Relaxed structures: HgZnSSe

In HgZnSSe, every Hg atom was replaced by Mg or Cd. Each began in the structure of HgZnSSe, and the atoms and the lattice relaxed within its symmetry.

MgZnSSe (P3m1), relaxed in PBE (VASP):
{"group": "P3m1", "cell": {"a": 4.033, "c": 26.548}, "sites": [["Mg", "1a", 0, 0, 0.8784], ["Mg", "1b", "1/3", "2/3", 0.252], ["Mg", "1c", "2/3", "1/3", 0.1171], ["Mg", "1c", "2/3", "1/3", 0.6283], ["S", "1a", 0, 0, 0.4714], ["S", "1a", 0, 0, 0.9714], ["S", "1b", "1/3", "2/3", 0.0872], ["S", "1c", "2/3", "1/3", 0.7213], ["Se", "1b", "1/3", "2/3", 0.3498], ["Se", "1b", "1/3", "2/3", 0.5911], ["Se", "1b", "1/3", "2/3", 0.8412], ["Se", "1c", "2/3", "1/3", 0.2145], ["Zn", "1a", 0, 0, 0.3826], ["Zn", "1b", "1/3", "2/3", 0.4976], ["Zn", "1b", "1/3", "2/3", 0.7479], ["Zn", "1b", "1/3", "2/3", 0.9983]]}

CdZnSSe (P3m1), relaxed in PBE (VASP):
{"group": "P3m1", "cell": {"a": 4.102, "c": 27.214}, "sites": [["Cd", "1a", 0, 0, 0.8785], ["Cd", "1b", "1/3", "2/3", 0.2568], ["Cd", "1c", "2/3", "1/3", 0.1175], ["Cd", "1c", "2/3", "1/3", 0.6282], ["S", "1a", 0, 0, 0.4718], ["S", "1a", 0, 0, 0.9724], ["S", "1b", "1/3", "2/3", 0.0834], ["S", "1c", "2/3", "1/3", 0.7221], ["Se", "1b", "1/3", "2/3", 0.3546], ["Se", "1b", "1/3", "2/3", 0.587], ["Se", "1b", "1/3", "2/3", 0.8374], ["Se", "1c", "2/3", "1/3", 0.2154], ["Zn", "1a", 0, 0, 0.3851], ["Zn", "1b", "1/3", "2/3", 0.4962], ["Zn", "1b", "1/3", "2/3", 0.7466], ["Zn", "1b", "1/3", "2/3", 0.9971]]}

CdZnSSe (P3m1), held on the lattice of HgZnSSe, relaxed in PBE (VASP):
{"group": "P3m1", "cell": {"a": 4.12, "c": 27.431}, "sites": [["Cd", "1a", 0, 0, 0.8785], ["Cd", "1b", "1/3", "2/3", 0.2567], ["Cd", "1c", "2/3", "1/3", 0.1176], ["Cd", "1c", "2/3", "1/3", 0.6281], ["S", "1a", 0, 0, 0.4715], ["S", "1a", 0, 0, 0.9723], ["S", "1b", "1/3", "2/3", 0.0834], ["S", "1c", "2/3", "1/3", 0.7219], ["Se", "1b", "1/3", "2/3", 0.3544], ["Se", "1b", "1/3", "2/3", 0.587], ["Se", "1b", "1/3", "2/3", 0.8374], ["Se", "1c", "2/3", "1/3", 0.2154], ["Zn", "1a", 0, 0, 0.3851], ["Zn", "1b", "1/3", "2/3", 0.4964], ["Zn", "1b", "1/3", "2/3", 0.7468], ["Zn", "1b", "1/3", "2/3", 0.9974]]}
